Tetragonal MoIr2Al from first principles

This crystal was built from RuIr2Al (P4/mmm; itself made from IrAl by substitution) by replacing Ru by Mo.

PBEsol: plane-wave DFT (our DFT code), gave the structure
PET-OMAD-S: machine-learned potential, relaxed for itself

Computing times, on virtual CPUs of a shared Intel Xeon (Granite Rapids) server
Method | k-points | One run
PBEsol (our DFT code) | 14×14×5 | 34 s on 1 CPU
r2SCAN (our DFT code) | 14×14×5 | 53 s on 1 CPU
PET-OMAD-S | n/a | under 1 s on 1 CPU
One run is the wall time to compute the 4-atom cell from scratch, at fixed geometry with those k-points, plus any analysis of its bands, orbitals and charges, which differs between methods.

The plasma energy is the unscreened one, from the bands' slopes on the Fermi surface, which was sampled on a fine grid of its own, and not on the k-mesh. It is not the plasmon's energy, which is shifted by transitions between bands. Among metals that have been measured, Drude fits to optical data mostly come within 10% of such values for simple and noble metals. They are up to about 40% lower for transition metals and their compounds, and lower still for strongly correlated ones. The mean over directions is a root mean square. Spin-orbit coupling can matter with Ir: in tests on metals with 5d elements, it lowered the plasma energy by 5% typically and 17% at most. The product ρλ of resistivity and mean free path follows from the Fermi surface alone, which was sampled on a fine grid of its own, and not on the k-mesh. It assumes one mean free path λ for all electrons, and gives neither ρ nor λ by itself. The smaller it is, the less resistivity a thin film's or wire's surfaces add. As a guide to real films it is rough: among metals that have been measured, fits to resistivity against thickness match it for some, and are larger for most, at times tenfold. The mean over directions is a harmonic one. Spin-orbit coupling can matter with Ir: in tests on W and Pt, it raised ρλ by 10 to 25%.

{"space_group": "P4/mmm (No. 123)", "abc_angstrom": [2.823, 2.823, 7.008], "angles": [90, 90, 90], "sites": [["Al", "1a", 0, 0, 0], ["Mo", "1b", 0, 0, 0.5], ["Ir", "2h", 0.5, 0.5, 0.2342]]}

Method | Formation energy (eV/atom) | Volume per atom (Å³) | Drude plasma energy (mean over directions), in eV | Resistivity times mean free path, ρλ (mean over directions), in 10⁻¹⁶ Ω m²
PBEsol | −0.621 | 13.96 | 5.71 | 13.09
PET-OMAD-S | −0.599 | 13.97 | n/a | n/a

It has no band gap in PBEsol, and the states at the Fermi level are mainly Mo d and Ir d.

At 0 K, PBEsol finds an imaginary vibration in a supercell of 128 atoms, which may only come from too few k-points, though PBEsol in the program VASP finds no imaginary vibration at the zone centre.